Relaxed structures: Fe3AlH

One point defect at a time was put into Fe3AlH: H vacancy; Fe vacancy; Al-on-Fe antisite. The perfect cell has 40 atoms. Its lattice was held, and the atoms relaxed.

Fe3AlH (Pm-3m), spin-polarized, relaxed in PBEsol (VASP):
{"group": "Pm-3m", "cell": {"a": 3.636}, "sites": [["Al", "1b", 0.5, 0.5, 0.5], ["Fe", "3d", 0, 0, 0.5], ["H", "1a", 0, 0, 0]]}

A neutral H vacancy in Fe3AlH (Pm-3m), 40-atom cell, spin-polarized, relaxed in PBEsol (VASP):
{"group": "Pm-3m", "cell": {"a": 7.272}, "sites": [["Al", "8g", 0.2496, 0.2496, 0.2496], ["Fe", "6e", 0, 0, 0.244], ["Fe", "6f", 0.25, 0.5, 0.5], ["Fe", "12h", 0, 0.2496, 0.5], ["H", "1b", 0.5, 0.5, 0.5], ["H", "3c", 0, 0.5, 0.5], ["H", "3d", 0, 0, 0.5]]}

A neutral Fe vacancy in Fe3AlH (Pm-3m), 40-atom cell, spin-polarized, relaxed in PBEsol (VASP):
{"group": "P4/mmm", "cell": {"a": 7.272, "c": 7.272}, "sites": [["Al", "4j", 0.2443, 0.2443, 0], ["Al", "4k", 0.2499, 0.2499, 0.5], ["Fe", "1b", 0, 0, 0.5], ["Fe", "1c", 0.5, 0.5, 0], ["Fe", "1d", 0.5, 0.5, 0.5], ["Fe", "2e", 0, 0.5, 0.5], ["Fe", "2f", 0, 0.5, 0], ["Fe", "8s", 0, 0.2455, 0.2507], ["Fe", "8t", 0.2498, 0.5, 0.2483], ["H", "2g", 0, 0, 0.2004], ["H", "2h", 0.5, 0.5, 0.2503], ["H", "4i", 0, 0.5, 0.2487]]}

A neutral Al-on-Fe antisite in Fe3AlH (Pm-3m), 40-atom cell, spin-polarized, relaxed in PBEsol (VASP):
{"group": "P4/mmm", "cell": {"a": 7.272, "c": 7.272}, "sites": [["Al", "1a", 0, 0, 0], ["Al", "4j", 0.2576, 0.2576, 0], ["Al", "4k", 0.2463, 0.2463, 0.5], ["Fe", "1b", 0, 0, 0.5], ["Fe", "1c", 0.5, 0.5, 0], ["Fe", "1d", 0.5, 0.5, 0.5], ["Fe", "2e", 0, 0.5, 0.5], ["Fe", "2f", 0, 0.5, 0], ["Fe", "8s", 0, 0.2507, 0.2462], ["Fe", "8t", 0.2503, 0.5, 0.2541], ["H", "2g", 0, 0, 0.2714], ["H", "2h", 0.5, 0.5, 0.2479], ["H", "4i", 0, 0.5, 0.2482]]}
